Tetragonal Zr3RuZn2 from first principles

Zr3RuZn2 was built from Zr3RuZn2 (P4/mmm) by rearranging the Zn and Ru atoms into a pattern of space group I4/mmm.

The geometry is from r2SCAN (our DFT code, 500 eV cutoff) under symmetry constraints. Single-point runs followed with the hybrid HSE06 (our DFT code). Values from PBEsol (our DFT code) follow a separate relaxation.

Computing times, on virtual CPUs of a shared AMD EPYC server
Method | k-points | One run
r2SCAN (our DFT code) | 6×6×6 | 75 s on 1 CPU
r2SCAN (VASP) | 6×6×6 | not given
PBEsol (our DFT code) | 6×6×6 | 36 s on 1 CPU
r2SCAN+SOC (our DFT code) | 6×6×6 | 1.8 min on 2 CPUs
HSE06 (our DFT code) | 6×6×6 | 79 s on 8 CPUs
One run is the wall time to compute the 12-atom cell from scratch, at fixed geometry with those k-points, plus any analysis of its bands, orbitals and charges, which differs between methods.

HSE06 tends to make a metal's bands too wide and its moments too large, so a GGA is often nearer to measurement. The density of states is a broadened average over interpolated bands, and can be 20% or more from the value at the Fermi level itself.

Property | Method and value
Formation energy (eV/atom) | r2SCAN gives −0.393, PBEsol gives −0.350
Volume per atom (Å³) | r2SCAN gives 18.06, PBEsol gives 17.58
Bulk modulus (GPa) | PBEsol gives 139
Density of states within 0.4 eV of E_F (states/eV per atom) | r2SCAN gives 0.56, HSE06 gives 0.39, PBEsol gives 0.63
Shear modulus (GPa) | PBEsol gives 40
Debye temperature from elasticity (K) | PBEsol gives 291

It has no band gap in r2SCAN. It has none in HSE06 either.

At 0 K, PBEsol finds no imaginary vibration at the zone centre. In r2SCAN another ordering, of space group P4/mmm, lies 49 meV/atom lower.

The crystal is tetragonal (I4/mmm). Its primitive cell in POSCAR format:
Zr3RuZn2
1.0
-3.3125 3.3125 0
-3.3125 -3.3125 0
3.3125 0 9.8762
Zn Ru Zr
4 2 6
Direct
0.084 0.584 0.1679
0.584 0.084 0.1679
0.4161 0.9161 0.8323
0.7518 0.2518 0.5036
0.9165 0.4165 0.8331
0.2514 0.7514 0.5028
0.999 0.999 0.998
0.499 0.499 0.998
0.1689 0.1689 0.3378
0.6689 0.6689 0.3378
0.334 0.334 0.6679
0.834 0.834 0.6679